Relaxed structures: Cu2VSeS3

In Cu2VSeS3, every S atom was replaced by O or Te. Each began in the structure of Cu2VSeS3, and the atoms and the lattice relaxed within its symmetry.

Cu2VSeS3 (Cm), relaxed in rev-vdW-DF2 (VASP):
{"group": "Cm", "cell": {"a": 7.573, "b": 7.715, "c": 5.06, "beta": 92.74}, "sites": [["Cu", "4b", 0.2534, 0.2441, 0.9949], ["S", "2a", 0.242, 0, 0.2469], ["S", "4b", 0.494, 0.2695, 0.7476], ["Se", "2a", 0.2624, 0.5, 0.2706], ["V", "2a", 0.0007, 0, 0.9974]]}

Cu2VSeO3 (Cm), spin-polarized, relaxed in rev-vdW-DF2 (VASP):
{"group": "Cm", "cell": {"a": 6.65, "b": 6.859, "c": 4.654, "beta": 93.55}, "sites": [["Cu", "4b", 0.3167, 0.2069, 0.6197], ["O", "2a", 0.2018, 0, 0.3963], ["O", "4b", 0.489, 0.2971, 0.9266], ["Se", "2a", 0.1911, 0.5, 0.3766], ["V", "2a", 0.4958, 0.5, 0.1344]]}

Cu2VTe3Se (Cm), relaxed in rev-vdW-DF2 (VASP):
{"group": "Cm", "cell": {"a": 8.116, "b": 7.9, "c": 5.767, "beta": 94.32}, "sites": [["Cu", "4b", 0.2554, 0.243, 0.0029], ["Se", "2a", 0.2403, 0, 0.2502], ["Te", "2a", 0.2686, 0.5, 0.2786], ["Te", "4b", 0.4894, 0.2517, 0.7287], ["V", "2a", 0.0016, 0, 0.008]]}
